Relaxed structures from a DFT study of Fe on Mo's site in MoS2 (P63/mmc)

They can include metastable forms and reference structures, such as a clean host or a free molecule. Learned potentials proposed many of the starting structures, and made any amorphous part.

A periodic cell (FeMo17S36, charge -2, atomic moments summing to 3.8 μB), relaxed in r2SCAN+rVV10:
54
Lattice="9.5196 0 0 4.7598 8.2442 0 0 0 12.4361" pbc="T T T"
S 4.772 0.913 1.531
S 7.945 6.426 1.547
S 11.104 6.428 1.535
S 1.564 0.922 1.59
S 7.994 0.95 1.615
S 3.157 3.66 1.56
S 6.351 3.672 1.558
S 9.511 3.655 1.588
S 4.767 6.407 1.558
Mo 3.199 1.819 3.104
Mo 6.314 1.839 3.108
Fe 9.472 1.772 3.107
Mo 4.752 4.574 3.106
Mo 7.923 4.61 3.104
Mo 11.103 4.612 3.107
Mo 6.362 7.3 3.107
Mo 9.523 7.334 3.105
Mo 12.683 7.295 3.104
S 1.562 0.921 4.616
S 7.993 0.951 4.597
S 9.513 3.655 4.628
S 4.767 0.911 4.68
S 3.157 3.658 4.651
S 6.352 3.674 4.653
S 4.765 6.407 4.655
S 7.946 6.424 4.664
S 11.106 6.43 4.676
S 3.173 1.833 7.765
S 6.348 1.833 7.767
S 9.521 1.835 7.766
S 4.759 4.581 7.766
S 7.935 4.58 7.765
S 11.104 4.581 7.764
S 6.346 7.329 7.767
S 9.52 7.33 7.766
S 12.694 7.331 7.767
Mo 1.592 0.921 9.322
Mo 4.764 0.921 9.324
Mo 7.94 0.923 9.323
Mo 3.176 3.668 9.323
Mo 6.351 3.668 9.323
Mo 9.524 3.671 9.325
Mo 4.764 6.416 9.324
Mo 7.937 6.416 9.323
Mo 11.111 6.416 9.323
S 3.173 1.831 10.882
S 6.349 1.832 10.881
S 9.522 1.833 10.88
S 4.76 4.58 10.881
S 7.933 4.58 10.881
S 11.105 4.58 10.883
S 6.347 7.331 10.881
S 9.52 7.328 10.881
S 12.694 7.33 10.88

A periodic cell (FeMo17S36), relaxed in r2SCAN+rVV10:
54
Lattice="9.5196 0 0 4.7598 8.2442 0 0 0 12.4361" pbc="T T T"
S 4.759 6.341 1.534
S 7.93 6.432 1.541
S 11.107 6.436 1.541
S 4.757 0.926 1.561
S 3.151 3.636 1.558
S 6.375 3.639 1.56
S 9.519 3.691 1.578
S 1.414 0.955 1.673
S 8.109 0.958 1.674
Mo 3.145 1.818 3.11
Mo 6.368 1.818 3.11
Fe 9.519 2.072 3.11
Mo 4.758 4.535 3.11
Mo 7.956 4.611 3.11
Mo 11.085 4.606 3.11
Mo 6.296 7.231 3.109
Mo 12.733 7.236 3.109
Mo 9.515 7.344 3.11
S 1.415 0.953 4.548
S 8.109 0.958 4.546
S 9.52 3.692 4.641
S 4.758 0.925 4.658
S 3.151 3.636 4.662
S 6.376 3.639 4.66
S 4.759 6.341 4.684
S 7.93 6.431 4.678
S 11.108 6.436 4.678
S 3.171 1.826 7.77
S 6.348 1.825 7.77
S 9.52 1.829 7.772
S 4.76 4.572 7.774
S 7.933 4.577 7.772
S 11.107 4.577 7.772
S 6.345 7.326 7.771
S 9.52 7.326 7.773
S 12.695 7.325 7.771
Mo 1.588 0.916 9.328
Mo 4.763 0.916 9.327
Mo 7.939 0.916 9.328
Mo 3.176 3.66 9.327
Mo 6.351 3.66 9.327
Mo 9.523 3.663 9.327
Mo 4.764 6.41 9.328
Mo 7.936 6.413 9.327
Mo 11.111 6.413 9.327
S 3.172 1.826 10.885
S 6.349 1.825 10.885
S 9.52 1.829 10.882
S 4.76 4.572 10.881
S 7.933 4.576 10.881
S 11.107 4.577 10.882
S 6.345 7.326 10.884
S 9.521 7.325 10.882
S 12.695 7.325 10.884

A periodic cell (FeMo17S36, atomic moments summing to 2 μB), relaxed in r2SCAN+rVV10:
54
Lattice="9.5196 0 0 4.7598 8.2442 0 0 0 12.4361" pbc="T T T"
S 4.773 0.917 1.545
S 6.33 3.672 1.544
S 4.757 6.397 1.542
S 7.938 6.418 1.538
S 11.107 6.427 1.542
S 1.529 0.929 1.612
S 9.502 3.609 1.614
S 3.147 3.654 1.551
S 8.08 1 1.659
Mo 3.172 1.813 3.103
Mo 6.33 1.863 3.104
Fe 9.623 1.89 3.103
Mo 4.739 4.569 3.103
Mo 7.886 4.601 3.103
Mo 11.086 4.595 3.103
Mo 6.34 7.278 3.102
Mo 9.521 7.33 3.103
Mo 12.708 7.296 3.102
S 8.081 0.999 4.547
S 1.528 0.929 4.593
S 9.502 3.608 4.591
S 4.772 0.916 4.662
S 3.147 3.654 4.655
S 6.331 3.672 4.664
S 4.757 6.397 4.663
S 7.938 6.418 4.667
S 11.109 6.427 4.664
S 3.17 1.83 7.772
S 6.345 1.83 7.772
S 9.517 1.831 7.774
S 4.756 4.578 7.774
S 7.931 4.578 7.773
S 11.103 4.579 7.772
S 6.344 7.327 7.774
S 9.518 7.328 7.773
S 12.69 7.328 7.772
Mo 1.588 0.919 9.326
Mo 4.763 0.919 9.326
Mo 7.936 0.92 9.326
Mo 3.174 3.666 9.326
Mo 6.349 3.666 9.326
Mo 9.522 3.666 9.326
Mo 4.762 6.416 9.326
Mo 7.936 6.415 9.326
Mo 11.109 6.415 9.326
S 3.17 1.83 10.88
S 6.345 1.83 10.88
S 9.517 1.831 10.878
S 4.756 4.578 10.878
S 7.931 4.578 10.879
S 11.103 4.578 10.88
S 6.344 7.327 10.88
S 9.518 7.327 10.879
S 12.69 7.328 10.88

A periodic cell (FeMo17S36, charge +2), relaxed in r2SCAN+rVV10:
54
Lattice="9.5196 0 0 4.7598 8.2442 0 0 0 12.4361" pbc="T T T"
S 4.762 6.409 1.547
S 7.938 6.415 1.545
S 4.762 0.919 1.563
S 1.503 0.951 1.632
S 8.036 0.972 1.636
S 9.509 3.595 1.617
S 3.168 3.656 1.552
S 6.347 3.664 1.55
S 11.106 6.415 1.556
Mo 3.165 1.832 3.115
Mo 6.344 1.839 3.115
Fe 9.532 1.862 3.115
Mo 4.752 4.573 3.111
Mo 7.914 4.588 3.112
Mo 11.104 4.576 3.109
Mo 6.34 7.299 3.111
Mo 9.517 7.327 3.112
Mo 12.699 7.311 3.109
S 1.504 0.945 4.602
S 8.035 0.967 4.592
S 9.512 3.599 4.601
S 4.761 0.919 4.665
S 3.167 3.664 4.671
S 6.347 3.667 4.674
S 4.758 6.406 4.674
S 7.937 6.418 4.679
S 11.107 6.415 4.665
S 3.173 1.828 7.775
S 6.344 1.827 7.774
S 9.519 1.831 7.776
S 4.758 4.58 7.777
S 7.934 4.579 7.772
S 11.104 4.579 7.771
S 6.346 7.328 7.774
S 9.517 7.328 7.774
S 12.692 7.328 7.772
Mo 1.591 0.92 9.325
Mo 4.764 0.919 9.326
Mo 7.937 0.921 9.323
Mo 3.177 3.668 9.322
Mo 6.353 3.667 9.321
Mo 9.524 3.669 9.321
Mo 4.764 6.42 9.325
Mo 7.938 6.417 9.323
Mo 11.11 6.418 9.321
S 3.17 1.831 10.875
S 6.346 1.832 10.874
S 9.518 1.833 10.87
S 4.758 4.579 10.869
S 7.932 4.58 10.872
S 11.103 4.582 10.871
S 6.345 7.331 10.874
S 9.519 7.326 10.873
S 12.688 7.33 10.872

A periodic cell (FeMo17S36, charge +2, atomic moments summing to 2 μB), relaxed in r2SCAN+rVV10:
54
Lattice="9.5196 0 0 4.7598 8.2442 0 0 0 12.4361" pbc="T T T"
S 3.165 3.653 1.549
S 6.365 3.656 1.548
S 4.761 6.377 1.535
S 7.939 6.423 1.537
S 11.109 6.425 1.546
S 4.762 0.922 1.557
S 1.467 0.953 1.643
S 8.064 0.966 1.643
S 9.519 3.646 1.598
Mo 3.157 1.83 3.103
Mo 6.357 1.835 3.104
Fe 9.524 1.953 3.102
Mo 4.76 4.556 3.105
Mo 7.934 4.601 3.105
Mo 11.101 4.59 3.106
Mo 6.323 7.267 3.104
Mo 9.517 7.335 3.104
Mo 12.717 7.278 3.104
S 1.468 0.956 4.564
S 8.063 0.97 4.564
S 9.517 3.648 4.613
S 4.76 0.925 4.651
S 3.165 3.653 4.66
S 6.363 3.657 4.662
S 4.76 6.382 4.673
S 7.937 6.426 4.673
S 11.108 6.428 4.664
S 3.171 1.829 7.777
S 6.346 1.828 7.777
S 9.518 1.829 7.779
S 4.759 4.575 7.779
S 7.931 4.578 7.777
S 11.105 4.578 7.778
S 6.345 7.325 7.778
S 9.519 7.325 7.778
S 12.692 7.325 7.778
Mo 1.591 0.919 9.325
Mo 4.765 0.919 9.323
Mo 7.939 0.919 9.325
Mo 3.178 3.666 9.325
Mo 6.352 3.666 9.325
Mo 9.524 3.667 9.324
Mo 4.765 6.414 9.325
Mo 7.938 6.415 9.325
Mo 11.112 6.415 9.326
S 3.172 1.829 10.872
S 6.345 1.828 10.872
S 9.518 1.83 10.87
S 4.758 4.575 10.871
S 7.931 4.577 10.871
S 11.105 4.577 10.872
S 6.345 7.325 10.873
S 9.518 7.327 10.872
S 12.693 7.325 10.873

A periodic cell (FeMo17S36, charge -1, atomic moments summing to 2.9 μB), relaxed in r2SCAN+rVV10:
54
Lattice="9.5196 0 0 4.7598 8.2442 0 0 0 12.4361" pbc="T T T"
S 4.766 0.913 1.534
S 7.947 6.421 1.542
S 11.101 6.421 1.535
S 1.52 0.952 1.629
S 8.011 0.962 1.637
S 9.517 3.591 1.629
S 3.171 3.667 1.552
S 6.349 3.673 1.553
S 4.766 6.41 1.552
Mo 3.202 1.836 3.105
Mo 6.311 1.845 3.107
Fe 9.526 1.839 3.105
Mo 4.756 4.579 3.105
Mo 7.911 4.608 3.107
Mo 11.122 4.605 3.106
Mo 6.357 7.294 3.104
Mo 9.52 7.33 3.105
Mo 12.686 7.291 3.103
S 1.519 0.953 4.58
S 8.011 0.962 4.574
S 9.517 3.593 4.584
S 4.763 0.911 4.677
S 3.172 3.666 4.658
S 6.348 3.674 4.658
S 4.766 6.411 4.657
S 7.946 6.423 4.668
S 11.104 6.423 4.674
S 3.172 1.832 7.768
S 6.346 1.831 7.769
S 9.518 1.832 7.769
S 4.759 4.58 7.769
S 7.933 4.579 7.769
S 11.105 4.579 7.769
S 6.345 7.329 7.769
S 9.52 7.329 7.769
S 12.692 7.329 7.768
Mo 1.59 0.92 9.323
Mo 4.763 0.92 9.324
Mo 7.938 0.92 9.324
Mo 3.176 3.667 9.324
Mo 6.351 3.667 9.324
Mo 9.523 3.667 9.324
Mo 4.763 6.417 9.324
Mo 7.937 6.416 9.324
Mo 11.11 6.415 9.324
S 3.172 1.831 10.879
S 6.347 1.831 10.879
S 9.519 1.831 10.878
S 4.759 4.579 10.878
S 7.933 4.579 10.879
S 11.105 4.579 10.879
S 6.346 7.329 10.879
S 9.52 7.328 10.879
S 12.692 7.329 10.879

A periodic cell (FeMo17S36, charge -1, atomic moments summing to 4.7 μB), relaxed in r2SCAN+rVV10:
54
Lattice="9.5196 0 0 4.7598 8.2442 0 0 0 12.4361" pbc="T T T"
S 4.772 0.912 1.538
S 11.104 6.429 1.542
S 1.571 0.918 1.593
S 7.99 0.948 1.622
S 3.155 3.658 1.565
S 6.351 3.675 1.562
S 9.512 3.661 1.588
S 4.769 6.407 1.562
S 7.945 6.425 1.556
Mo 3.197 1.815 3.104
Mo 6.312 1.843 3.106
Fe 9.464 1.778 3.106
Mo 4.748 4.572 3.105
Mo 7.926 4.607 3.104
Mo 11.097 4.61 3.106
Mo 6.362 7.303 3.106
Mo 9.523 7.333 3.105
Mo 12.685 7.291 3.104
S 1.569 0.918 4.614
S 7.989 0.949 4.589
S 3.155 3.657 4.645
S 6.352 3.676 4.648
S 9.514 3.662 4.624
S 4.768 6.407 4.649
S 4.769 0.911 4.672
S 7.946 6.423 4.654
S 11.106 6.43 4.668
S 3.174 1.831 7.768
S 6.348 1.831 7.769
S 9.521 1.833 7.769
S 4.76 4.58 7.769
S 7.935 4.579 7.768
S 11.105 4.58 7.767
S 6.347 7.329 7.769
S 9.52 7.329 7.769
S 12.695 7.329 7.769
Mo 1.592 0.922 9.323
Mo 4.764 0.921 9.325
Mo 7.94 0.922 9.324
Mo 3.177 3.668 9.324
Mo 6.352 3.669 9.324
Mo 9.525 3.67 9.325
Mo 4.765 6.417 9.324
Mo 7.937 6.416 9.324
Mo 11.111 6.417 9.324
S 3.172 1.833 10.881
S 6.348 1.833 10.879
S 9.521 1.834 10.879
S 4.759 4.581 10.879
S 7.934 4.58 10.88
S 11.105 4.582 10.88
S 6.346 7.331 10.879
S 9.52 7.329 10.879
S 12.693 7.331 10.879

A periodic cell (FeMo17S36, charge +1, atomic moments summing to 1.1 μB), relaxed in r2SCAN+rVV10:
54
Lattice="9.5196 0 0 4.7598 8.2442 0 0 0 12.4361" pbc="T T T"
S 4.759 6.376 1.54
S 7.936 6.422 1.542
S 11.106 6.424 1.55
S 4.76 0.922 1.563
S 8.063 0.966 1.648
S 3.163 3.648 1.553
S 9.514 3.643 1.597
S 6.362 3.653 1.552
S 1.46 0.955 1.65
Mo 3.155 1.826 3.111
Mo 6.356 1.831 3.11
Fe 9.518 1.961 3.111
Mo 4.757 4.552 3.11
Mo 7.935 4.596 3.11
Mo 11.098 4.585 3.108
Mo 6.322 7.266 3.109
Mo 9.515 7.333 3.109
Mo 12.715 7.275 3.108
S 1.46 0.953 4.573
S 8.064 0.964 4.572
S 9.515 3.644 4.62
S 4.761 0.921 4.658
S 3.163 3.649 4.666
S 6.363 3.653 4.668
S 4.758 6.375 4.678
S 7.936 6.421 4.677
S 11.107 6.423 4.668
S 3.172 1.828 7.775
S 6.346 1.827 7.774
S 9.52 1.83 7.777
S 4.759 4.576 7.777
S 7.933 4.578 7.775
S 11.106 4.578 7.774
S 6.346 7.327 7.775
S 9.519 7.327 7.776
S 12.693 7.326 7.775
Mo 1.591 0.919 9.328
Mo 4.764 0.918 9.328
Mo 7.938 0.918 9.327
Mo 3.177 3.665 9.327
Mo 6.353 3.664 9.327
Mo 9.524 3.666 9.326
Mo 4.765 6.415 9.328
Mo 7.938 6.415 9.327
Mo 11.111 6.415 9.327
S 3.172 1.829 10.881
S 6.347 1.828 10.88
S 9.519 1.831 10.877
S 4.759 4.575 10.878
S 7.933 4.578 10.879
S 11.105 4.578 10.879
S 6.346 7.327 10.88
S 9.52 7.326 10.879
S 12.692 7.326 10.88

A periodic cell (FeMo17S36, charge -1, atomic moments summing to 2.9 μB), relaxed in r2SCAN+rVV10:
54
Lattice="9.5196 0 0 4.7598 8.2442 0 0 0 12.4361" pbc="T T T"
S 4.744 0.925 1.542
S 1.562 0.925 1.582
S 7.936 0.948 1.588
S 3.141 3.689 1.568
S 6.324 3.697 1.563
S 4.745 6.443 1.562
S 7.936 6.41 1.555
S 11.067 6.41 1.55
S 9.487 3.573 1.654
Fe 9.496 1.638 3.054
Mo 3.18 1.859 3.111
Mo 6.29 1.871 3.111
Mo 4.732 4.607 3.114
Mo 7.886 4.601 3.138
Mo 11.09 4.603 3.136
Mo 6.37 7.341 3.099
Mo 9.502 7.338 3.116
Mo 12.637 7.336 3.102
S 1.542 0.948 4.612
S 7.965 0.972 4.592
S 4.744 6.457 4.647
S 4.743 0.926 4.681
S 3.152 3.684 4.671
S 6.311 3.69 4.677
S 9.486 3.674 4.674
S 7.923 6.441 4.68
S 11.084 6.439 4.681
S 3.16 1.833 7.771
S 6.335 1.833 7.771
S 9.507 1.833 7.771
S 4.747 4.582 7.771
S 7.921 4.58 7.769
S 11.092 4.58 7.768
S 6.333 7.329 7.771
S 9.508 7.33 7.771
S 12.68 7.33 7.77
Mo 1.577 0.92 9.326
Mo 4.751 0.92 9.326
Mo 7.925 0.92 9.327
Mo 3.162 3.668 9.326
Mo 6.338 3.668 9.326
Mo 9.51 3.667 9.325
Mo 4.75 6.417 9.327
Mo 7.924 6.414 9.326
Mo 11.097 6.415 9.326
S 3.16 1.833 10.882
S 6.335 1.833 10.882
S 9.508 1.833 10.882
S 4.747 4.58 10.881
S 7.922 4.578 10.883
S 11.092 4.579 10.883
S 6.335 7.328 10.882
S 9.508 7.327 10.88
S 12.68 7.329 10.883

A periodic cell (FeMo17S36, charge -1, atomic moments summing to 4.7 μB), relaxed in r2SCAN+rVV10:
54
Lattice="9.5196 0 0 4.7598 8.2442 0 0 0 12.4361" pbc="T T T"
S 4.75 0.926 1.547
S 11.081 6.441 1.548
S 1.539 0.935 1.607
S 7.966 0.955 1.626
S 3.133 3.672 1.571
S 6.335 3.684 1.57
S 9.492 3.682 1.593
S 4.744 6.411 1.568
S 7.921 6.44 1.561
Fe 9.474 1.725 3.116
Mo 3.176 1.833 3.111
Mo 6.293 1.853 3.115
Mo 4.729 4.579 3.113
Mo 7.908 4.622 3.112
Mo 11.074 4.626 3.113
Mo 6.335 7.311 3.112
Mo 9.499 7.346 3.112
Mo 12.662 7.301 3.111
S 1.533 0.937 4.612
S 7.964 0.954 4.602
S 9.493 3.681 4.634
S 4.746 0.924 4.678
S 3.133 3.671 4.654
S 6.336 3.685 4.655
S 4.744 6.412 4.657
S 7.921 6.44 4.663
S 11.083 6.443 4.676
S 3.161 1.83 7.772
S 6.335 1.829 7.772
S 9.508 1.831 7.772
S 4.747 4.578 7.772
S 7.923 4.577 7.771
S 11.092 4.577 7.77
S 6.333 7.326 7.773
S 9.508 7.327 7.773
S 12.682 7.327 7.772
Mo 1.579 0.919 9.327
Mo 4.752 0.919 9.328
Mo 7.927 0.92 9.327
Mo 3.164 3.667 9.327
Mo 6.339 3.667 9.327
Mo 9.511 3.668 9.328
Mo 4.752 6.414 9.328
Mo 7.925 6.414 9.327
Mo 11.098 6.414 9.327
S 3.16 1.831 10.883
S 6.335 1.831 10.883
S 9.507 1.831 10.882
S 4.746 4.578 10.882
S 7.921 4.579 10.883
S 11.092 4.579 10.883
S 6.333 7.328 10.882
S 9.507 7.327 10.882
S 12.68 7.328 10.882

A periodic cell (FeMo37S76, charge -2, atomic moments summing to 3.8 μB), relaxed in r2SCAN+rVV10:
114
Lattice="-11.1062 -8.2442 0 1.5866 -13.7404 0 -3.1732 -5.4962 12.4361" pbc="T T T"
S -7.936 -15.558 1.549
S -1.596 -15.572 1.544
S -3.17 -12.833 1.545
S -7.917 -10.081 1.546
S -6.339 -7.338 1.549
S 0 -7.307 1.548
S -7.952 -21.069 1.589
S -9.527 -18.32 1.583
S -6.36 -18.326 1.56
S -4.766 -15.576 1.557
S -9.515 -12.815 1.555
S -6.339 -12.824 1.552
S 0.054 -12.797 1.612
S -11.102 -10.079 1.558
S -4.75 -10.082 1.556
S -1.579 -10.07 1.559
S -3.169 -7.326 1.554
S -4.766 -4.584 1.556
S -1.592 -4.572 1.554
Fe -9.563 -20.223 3.11
Mo -6.319 -20.156 3.109
Mo -7.926 -17.375 3.11
Mo -4.768 -17.409 3.11
Mo -3.175 -14.659 3.109
Mo -0.012 -14.694 3.109
Mo -9.519 -14.645 3.109
Mo -6.351 -14.649 3.109
Mo -11.106 -11.907 3.109
Mo -7.92 -11.906 3.109
Mo -4.752 -11.918 3.109
Mo -1.618 -11.9 3.11
Mo -9.498 -9.199 3.109
Mo -6.337 -9.167 3.109
Mo -3.168 -9.158 3.109
Mo -0.016 -9.121 3.109
Mo -4.759 -6.419 3.109
Mo -1.586 -6.399 3.109
Mo -3.183 -3.659 3.109
S -7.954 -21.068 4.627
S -9.527 -18.319 4.637
S 0.054 -12.797 4.606
S -6.36 -18.326 4.659
S -3.179 -18.324 4.663
S -11.107 -15.551 4.67
S -7.936 -15.558 4.669
S -4.766 -15.576 4.662
S -1.595 -15.572 4.674
S -9.515 -12.815 4.663
S -6.34 -12.824 4.666
S -3.17 -12.833 4.674
S -11.102 -10.079 4.66
S -7.917 -10.081 4.672
S -4.75 -10.082 4.663
S -1.579 -10.07 4.66
S -6.34 -7.338 4.669
S -3.169 -7.326 4.664
S -1.591 -4.572 4.664
S -11.106 -22.899 7.771
S -9.519 -20.152 7.77
S -6.347 -20.152 7.768
S -11.105 -17.404 7.768
S -7.933 -17.405 7.768
S -4.759 -17.403 7.772
S -1.585 -17.403 7.771
S -12.693 -14.655 7.772
S -9.52 -14.656 7.771
S -6.345 -14.656 7.771
S -3.172 -14.656 7.771
S -11.106 -11.908 7.772
S -7.933 -11.908 7.771
S -4.758 -11.908 7.771
S -1.584 -11.909 7.77
S -9.52 -9.159 7.769
S -6.346 -9.159 7.77
S -3.173 -9.159 7.77
S -4.759 -6.411 7.772
Mo -9.519 -23.816 9.327
Mo -11.105 -21.068 9.328
Mo -7.932 -21.067 9.326
Mo -12.692 -18.32 9.326
Mo -9.519 -18.319 9.325
Mo -6.346 -18.32 9.327
Mo -3.172 -18.319 9.328
Mo -11.106 -15.572 9.327
Mo -7.932 -15.572 9.326
Mo -4.758 -15.571 9.328
Mo -1.586 -15.571 9.328
Mo -12.692 -12.823 9.329
Mo -9.519 -12.824 9.329
Mo -6.346 -12.823 9.327
Mo -3.172 -12.824 9.328
Mo -7.933 -10.075 9.326
Mo -4.759 -10.075 9.327
Mo -6.346 -7.327 9.327
Mo -3.172 -7.327 9.328
S -11.107 -22.9 10.886
S -7.933 -22.899 10.883
S -12.692 -20.152 10.883
S -9.518 -20.152 10.883
S -6.346 -20.152 10.883
S -11.106 -17.405 10.882
S -7.932 -17.404 10.882
S -4.758 -17.404 10.885
S -1.585 -17.403 10.885
S -12.692 -14.655 10.885
S -9.519 -14.657 10.883
S -6.346 -14.656 10.883
S -3.171 -14.656 10.886
S -11.107 -11.908 10.886
S -7.932 -11.907 10.883
S -4.759 -11.908 10.883
S -6.346 -9.159 10.883
S -3.172 -9.161 10.883
S -4.759 -6.41 10.885

A periodic cell (FeMo37S76, atomic moments summing to 2 μB), relaxed in r2SCAN+rVV10:
114
Lattice="-11.1062 -8.2442 0 1.5866 -13.7404 0 -3.1732 -5.4962 12.4361" pbc="T T T"
S -7.942 -15.573 1.546
S -1.577 -15.557 1.545
S -3.153 -12.825 1.545
S -11.105 -10.094 1.543
S -7.928 -10.085 1.54
S -1.603 -10.066 1.544
S -6.353 -7.337 1.547
S -3.184 -7.324 1.55
S -0.006 -7.319 1.54
S -1.597 -4.581 1.55
S -7.986 -21.057 1.614
S -9.536 -18.371 1.613
S -6.367 -18.332 1.553
S -4.759 -15.575 1.554
S -9.519 -12.828 1.55
S -6.341 -12.831 1.551
S 0.134 -12.747 1.649
S -4.765 -10.084 1.55
S -4.768 -4.576 1.551
Mo -6.345 -20.176 3.106
Fe -9.422 -20.095 3.106
Mo -7.952 -17.39 3.105
Mo -4.77 -17.41 3.106
Mo -9.524 -14.657 3.105
Mo -6.349 -14.662 3.106
Mo -3.164 -14.653 3.106
Mo 0.022 -14.682 3.106
Mo -11.113 -11.917 3.105
Mo -7.929 -11.912 3.105
Mo -4.75 -11.918 3.106
Mo -1.597 -11.877 3.106
Mo -9.52 -9.214 3.106
Mo -6.349 -9.167 3.106
Mo -3.187 -9.158 3.105
Mo -0.047 -9.133 3.105
Mo -4.769 -6.411 3.106
Mo -1.594 -6.41 3.105
Mo -3.179 -3.656 3.106
S -7.986 -21.057 4.598
S -10.971 -20.991 4.562
S -9.536 -18.371 4.598
S -6.367 -18.331 4.658
S -3.181 -18.316 4.66
S -11.112 -15.563 4.67
S -7.942 -15.573 4.665
S -4.759 -15.575 4.657
S -1.577 -15.557 4.666
S -9.519 -12.828 4.66
S -6.341 -12.83 4.66
S -3.153 -12.825 4.667
S -11.105 -10.095 4.668
S -7.928 -10.085 4.671
S -4.765 -10.084 4.661
S -1.603 -10.065 4.667
S -6.353 -7.337 4.665
S -3.184 -7.324 4.661
S -1.597 -4.582 4.661
S -11.104 -22.897 7.769
S -9.518 -20.152 7.775
S -6.347 -20.154 7.77
S -11.104 -17.404 7.77
S -7.934 -17.405 7.77
S -4.76 -17.404 7.77
S -1.585 -17.404 7.767
S -12.693 -14.657 7.77
S -9.519 -14.656 7.77
S -6.346 -14.657 7.77
S -3.173 -14.656 7.769
S -11.105 -11.907 7.77
S -7.933 -11.908 7.77
S -4.759 -11.908 7.77
S -1.583 -11.909 7.769
S -9.519 -9.158 7.771
S -6.346 -9.159 7.771
S -3.173 -9.159 7.77
S -4.759 -6.412 7.77
Mo -9.519 -23.816 9.326
Mo -11.104 -21.068 9.328
Mo -7.932 -21.068 9.329
Mo -12.692 -18.32 9.324
Mo -9.519 -18.32 9.328
Mo -6.346 -18.32 9.325
Mo -3.171 -18.319 9.323
Mo -11.105 -15.572 9.326
Mo -7.932 -15.572 9.325
Mo -4.758 -15.572 9.326
Mo -1.585 -15.571 9.322
Mo -12.692 -12.823 9.323
Mo -9.519 -12.824 9.326
Mo -6.346 -12.824 9.325
Mo -3.172 -12.824 9.325
Mo -7.932 -10.075 9.326
Mo -4.759 -10.076 9.325
Mo -6.345 -7.327 9.326
Mo -3.172 -7.327 9.326
S -11.107 -22.901 10.882
S -7.933 -22.901 10.882
S -12.692 -20.152 10.88
S -9.519 -20.152 10.885
S -6.345 -20.151 10.882
S -11.107 -17.404 10.881
S -7.931 -17.404 10.881
S -4.757 -17.405 10.881
S -1.585 -17.403 10.876
S -12.692 -14.654 10.881
S -9.519 -14.656 10.881
S -6.346 -14.656 10.881
S -3.171 -14.656 10.88
S -11.107 -11.909 10.882
S -7.932 -11.908 10.881
S -4.759 -11.908 10.88
S -6.345 -9.16 10.881
S -3.172 -9.16 10.88
S -4.759 -6.408 10.882

A periodic cell (FeMo37S76, charge +2), relaxed in r2SCAN+rVV10:
114
Lattice="-11.1062 -8.2442 0 1.5866 -13.7404 0 -3.1732 -5.4962 12.4361" pbc="T T T"
S -8.013 -21.028 1.621
S -9.521 -18.411 1.618
S -6.349 -18.325 1.552
S -7.938 -15.581 1.553
S -4.758 -15.574 1.554
S -1.582 -15.567 1.556
S -9.52 -12.829 1.552
S -6.346 -12.827 1.558
S -3.164 -12.827 1.556
S 0.08 -12.781 1.621
S -11.107 -10.079 1.552
S -7.937 -10.072 1.555
S -4.762 -10.078 1.554
S -1.586 -10.08 1.552
S -6.358 -7.331 1.556
S -3.181 -7.33 1.555
S 0.003 -7.338 1.553
S -4.758 -4.579 1.556
S -1.586 -4.588 1.554
Fe -9.52 -20.151 3.112
Mo -6.352 -20.154 3.113
Mo -7.936 -17.409 3.111
Mo -4.762 -17.406 3.112
Mo -9.52 -14.662 3.111
Mo -6.346 -14.665 3.112
Mo -3.171 -14.658 3.112
Mo 0.004 -14.657 3.112
Mo -11.106 -11.914 3.111
Mo -7.938 -11.912 3.112
Mo -4.755 -11.907 3.113
Mo -1.583 -11.908 3.113
Mo -9.523 -9.163 3.113
Mo -6.35 -9.163 3.113
Mo -3.174 -9.163 3.112
Mo 0 -9.165 3.111
Mo -4.767 -6.411 3.112
Mo -1.591 -6.422 3.111
Mo -3.168 -3.666 3.112
S -11.027 -21.025 4.604
S -8.013 -21.028 4.606
S -9.521 -18.41 4.604
S -6.35 -18.324 4.672
S -3.171 -18.319 4.669
S -11.103 -15.582 4.669
S -7.938 -15.582 4.669
S -4.759 -15.574 4.67
S -1.582 -15.567 4.669
S -9.52 -12.83 4.67
S -6.346 -12.827 4.666
S -3.164 -12.827 4.669
S -11.107 -10.08 4.672
S -7.938 -10.073 4.67
S -4.762 -10.078 4.671
S -1.586 -10.079 4.672
S -6.357 -7.331 4.67
S -3.18 -7.33 4.669
S -1.586 -4.588 4.668
S -11.105 -22.896 7.772
S -9.519 -20.151 7.782
S -6.348 -20.154 7.774
S -11.103 -17.404 7.774
S -7.936 -17.404 7.774
S -4.761 -17.404 7.772
S -1.585 -17.403 7.767
S -12.691 -14.658 7.771
S -9.518 -14.656 7.773
S -6.347 -14.656 7.774
S -3.173 -14.655 7.772
S -11.104 -11.906 7.772
S -7.932 -11.907 7.773
S -4.759 -11.908 7.773
S -1.584 -11.909 7.774
S -9.518 -9.156 7.775
S -6.346 -9.16 7.774
S -3.171 -9.16 7.774
S -4.759 -6.414 7.771
Mo -9.519 -23.815 9.328
Mo -11.106 -21.068 9.333
Mo -7.932 -21.067 9.334
Mo -12.691 -18.32 9.329
Mo -9.519 -18.319 9.334
Mo -6.346 -18.32 9.327
Mo -3.172 -18.32 9.322
Mo -11.104 -15.571 9.328
Mo -7.932 -15.572 9.329
Mo -4.759 -15.572 9.328
Mo -1.586 -15.571 9.323
Mo -12.692 -12.823 9.322
Mo -9.518 -12.823 9.327
Mo -6.345 -12.823 9.328
Mo -3.172 -12.824 9.328
Mo -7.931 -10.075 9.329
Mo -4.758 -10.076 9.328
Mo -6.346 -7.327 9.328
Mo -3.172 -7.326 9.328
S -11.108 -22.902 10.884
S -7.933 -22.902 10.884
S -12.693 -20.152 10.885
S -9.52 -20.152 10.889
S -6.343 -20.151 10.884
S -11.107 -17.402 10.885
S -7.93 -17.403 10.885
S -4.757 -17.406 10.881
S -1.586 -17.405 10.874
S -12.692 -14.652 10.882
S -9.519 -14.655 10.883
S -6.344 -14.656 10.883
S -3.17 -14.657 10.883
S -11.108 -11.91 10.881
S -7.933 -11.908 10.883
S -4.759 -11.908 10.883
S -6.345 -9.159 10.883
S -3.172 -9.158 10.882
S -4.759 -6.408 10.882
